Relaxed structures: Fe2Te

Sheets with different numbers of (0001) layers were taken from layered Fe2Te, stacked as in the bulk. Each sheet stands free in vacuum, and its atoms and in-plane lattice relaxed.

Fe2Te (P-3m1), spin-polarized, relaxed in LDA (our DFT code):
{"group": "P-3m1", "cell": {"a": 3.857, "c": 7.562}, "sites": [["Fe", "2c", 0, 0, 0.1479], ["Fe", "2d", "1/3", "2/3", 0.0576], ["Te", "2d", "1/3", "2/3", 0.6971]]}

Fe2Te (P-3m1), spin-polarized, relaxed in r2SCAN+rVV10 (our DFT code) (doubtful):
{"group": "P-3m1", "cell": {"a": 4.189, "c": 7.522}, "sites": [["Fe", "2c", 0, 0, 0.1525], ["Fe", "2d", "1/3", "2/3", 0.0716], ["Te", "2d", "1/3", "2/3", 0.7067]]}

A sheet of Fe2Te (P-3m1), 1 layer, spin-polarized, relaxed in rVV10 (VASP):
6
Lattice="4.0217 0 0 -2.0108 3.4829 0 0 0 17.6695" pbc="T T F"
Te 2.011 1.161 6.501
Fe 0 0 7.673
Fe 0 2.322 8.397
Fe 2.011 1.161 9.272
Fe 0 0 9.997
Te 0 2.322 11.169

A sheet of Fe2Te (P-3m1), 1 layer, spin-polarized, relaxed in LDA (our DFT code) (doubtful):
6
Lattice="3.8614 0 0 -1.9307 3.3441 0 0 0 17.6695" pbc="T T F"
Te 1.931 1.115 6.56
Fe 0 0 7.724
Fe 0 2.229 8.402
Fe 1.931 1.115 9.267
Fe 0 0 9.945
Te 0 2.229 11.109

A sheet of Fe2Te (P-3m1), 2 layers, spin-polarized, relaxed in rVV10 (VASP):
12
Lattice="4.0147 0 0 -2.0074 3.4768 0 0 0 25.4611" pbc="T T F"
Te 2.007 1.159 6.475
Fe 0 0 7.651
Fe 0 2.318 8.368
Fe 2.007 1.159 9.251
Fe 0 0 9.978
Te 0 2.318 11.162
Te 2.007 1.159 14.299
Fe 0 0 15.483
Fe 0 2.318 16.21
Fe 2.007 1.159 17.093
Fe 0 0 17.81
Te 0 2.318 18.986

A sheet of Fe2Te (P-3m1), 2 layers, spin-polarized, relaxed in LDA (our DFT code):
12
Lattice="3.8603 0 0 -1.9302 3.3431 0 0 0 25.4611" pbc="T T F"
Te 1.93 1.114 6.678
Fe 0 0 7.844
Fe 0 2.229 8.519
Fe 1.93 1.114 9.387
Fe 0 0 10.07
Te 0 2.229 11.239
Te 1.93 1.114 14.222
Fe 0 0 15.392
Fe 0 2.229 16.074
Fe 1.93 1.114 16.942
Fe 0 0 17.617
Te 0 2.229 18.783

A sheet of Fe2Te (P-3m1), 2 layers, spin-polarized, relaxed in r2SCAN+rVV10 (our DFT code) (doubtful):
12
Lattice="4.1921 0 0 -2.096 3.6305 0 0 0 25.4611" pbc="T T F"
Te 2.096 1.21 6.757
Fe 0 0 7.817
Fe 0 2.42 8.419
Fe 2.096 1.21 9.501
Fe 0 0 10.112
Te 0 2.42 11.163
Te 2.096 1.21 14.298
Fe 0 0 15.349
Fe 0 2.42 15.96
Fe 2.096 1.21 17.042
Fe 0 0 17.645
Te 0 2.42 18.704
